Tetragonal CaZr2Pt3 from first principles

This crystal was derived from CaSc2Pt3 (P4/mmm) by replacing Sc by Zr.

Method
r2SCAN: meta-GGA DFT (VASP), gave the structure
PBEsol: plane-wave DFT (VASP), relaxed for itself
RPA@r2SCAN: random-phase approximation (VASP), at the r2SCAN geometry
PET-OMat-S: machine-learned potential, relaxed for itself

Computing times, on virtual CPUs of a shared Intel Xeon server
Method | k-points | One run
r2SCAN (VASP) | 11×11×4 | 3.8 min on 1 CPU
PBEsol (VASP) | 11×11×4 | 95 s on 1 CPU
RPA@r2SCAN (VASP) | n/a | 3.7 h on 16 CPUs
PET-OMat-S | n/a | under 1 s on 1 CPU
One run is the wall time to compute the 6-atom cell from scratch, at fixed geometry with those k-points, plus any analysis of its bands, orbitals and charges, which differs between methods. The RPA's time for a cell covers about twenty starts of its program, on the primitive cell and several k-meshes, which count as one run.

The RPA's numerical error is about 5 meV per atom in a crystal with a clear gap and 15 in one without, or at times three times that, so it doesn't resolve smaller differences. The density of states is a broadened average over interpolated bands, and can be 20% or more from the value at the Fermi level itself.

Structure
Tetragonal, P4/mmm (No. 123), with a = 3.408 Å, c = 10.381 Å
Ca 1a (0, 0, 0)
Zr 2g (0, 0, 0.3387)
Pt 1d (1/2, 1/2, 1/2), 2h (1/2, 1/2, 0.2099)

Stability
At 0 K, PET-OMat-S finds it unstable, with imaginary vibration in a supercell of 24 atoms (down to 49i cm⁻¹).

Properties
Formation energy (eV/atom): r2SCAN gives −1.060, PBEsol gives −0.947, RPA@r2SCAN gives −0.965, PET-OMat-S gives −0.992
Volume per atom (Å³): r2SCAN gives 20.10, PBEsol gives 19.60, PET-OMat-S gives 20.38
Bulk modulus (GPa): PET-OMat-S gives 108
Density of states at E_F (states/eV per atom): r2SCAN gives 0.65, PBEsol gives 0.73

It has no band gap in r2SCAN, and the states at the Fermi level are mainly Zr d, Pt d and Pt p.